Relaxed structures: YGaAlN3

The Al and Ga atoms of YGaAlN3 were arranged in different patterns on the sites that they share. All patterns used one cell of 24 atoms with 8 of these sites, and the atoms and the lattice relaxed.

YGaAlN3 (Cm), Cm order with 57% unlike pairs, relaxed in PBE (Quantum ESPRESSO):
{"group": "Cm", "cell": {"a": 5.86, "b": 10.26, "c": 5.23, "beta": 90.09}, "sites": [["Al", "4b", 0.1669, 0.1736, 0.011], ["Ga", "4b", 0.3358, 0.325, 0.5091], ["N", "2a", 0.194, 0.5, 0.576], ["N", "2a", 0.2916, 0, 0.0752], ["N", "4b", 0.1439, 0.1883, 0.6504], ["N", "4b", 0.3626, 0.3075, 0.1345], ["Y", "2a", 0.1879, 0.5, 0.0325], ["Y", "2a", 0.308, 0, 0.5302]]}

YGaAlN3 (Cm), Cm order with 29% unlike pairs, relaxed in PBE (Quantum ESPRESSO):
{"group": "Cm", "cell": {"a": 5.859, "b": 10.259, "c": 10.461, "beta": 90.0}, "sites": [["Al", "4b", 0.1621, 0.1728, 0.9917], ["Al", "4b", 0.3322, 0.3263, 0.7505], ["Ga", "4b", 0.1652, 0.1759, 0.5005], ["Ga", "4b", 0.3324, 0.3251, 0.2417], ["N", "2a", 0.1887, 0.5, 0.2108], ["N", "2a", 0.2091, 0.5, 0.7167], ["N", "2a", 0.2881, 0, 0.9574], ["N", "2a", 0.306, 0, 0.4696], ["N", "4b", 0.135, 0.1941, 0.6869], ["N", "4b", 0.1423, 0.1863, 0.1731], ["N", "4b", 0.3559, 0.3084, 0.9307], ["N", "4b", 0.3589, 0.3114, 0.4291], ["Y", "2a", 0.1819, 0.5, 0.9844], ["Y", "2a", 0.1935, 0.5, 0.4876], ["Y", "2a", 0.3054, 0, 0.2402], ["Y", "2a", 0.3102, 0, 0.7319]]}
